Computed properties of KNiO2 (Cmcm)

KNiO2 was built from RbNiO2 (C2/m) by replacing Rb by K.

How was it computed?
We optimised the atoms and lattice with plane-wave PBEsol in VASP, keeping the symmetry. For comparison we relaxed it with the machine-learned potential PET-OMat-S.

Computing times, on virtual CPUs of a shared Intel Xeon server
Method | k-points | One run
PBEsol (VASP) | 8×8×7 | 4.4 min on 2 CPUs
SCAN+rVV10 (VASP) | 8×8×7 | 12 min on 8 CPUs
HSE06 (VASP) | 5×5×4 | 85 min on 16 CPUs
PET-OMat-S | n/a | under 1 s on 1 CPU
One run is the wall time to compute the 8-atom cell from scratch, at fixed geometry with those k-points, plus any analysis of its bands, orbitals and charges, which differs between methods.

PBEsol often misses the gap of magnetic compounds like this one. Bulk KNiO2 was computed with parallel spins. At its relaxed geometry under PBEsol, the lower of two antiparallel starts ends within 15 meV per magnetic atom, so the true order is left open.

Where are the atoms?
The crystal is orthorhombic (Cmcm). Its primitive cell in JSON:
{"lattice_angstrom": [[5.6968, -2.2485, 0.049], [5.6968, 2.2485, 0.049], [-0.0462, 0.0, 5.3697]], "species": ["O", "O", "O", "O", "Ni", "Ni", "K", "K"], "fractional": [[0.3946, 0.3946, 0.9961], [0.6054, 0.6054, 0.0039], [0.3946, 0.3946, 0.5039], [0.6054, 0.6054, 0.4961], [0.4979, 0.4979, 0.25], [0.5021, 0.5021, 0.75], [0.1941, 0.1941, 0.25], [0.8059, 0.8059, 0.75]]}

What is known of its stability?
At 0 K, PBEsol finds no imaginary vibration at the zone centre, though PET-OMat-S finds it unstable, with imaginary vibration at the zone centre (down to 171i cm⁻¹).

What does the calculation predict?
Property | Method and value
Formation energy (eV/atom) | PBEsol gives −1.214
Spin moment per atom (μB) | PBEsol gives 0.25
Volume per atom (Å³) | PBEsol gives 17.20, PET-OMat-S gives 17.80
Bulk modulus (GPa) | PBEsol gives 40

It has no band gap in PBEsol. Local-orbital LDA in the program SIESTA disagrees on the volume per atom, giving 15.91 Å³. PBEsol+DMFT in the program w2dynamics has no result, as its self-consistent loop didn't settle.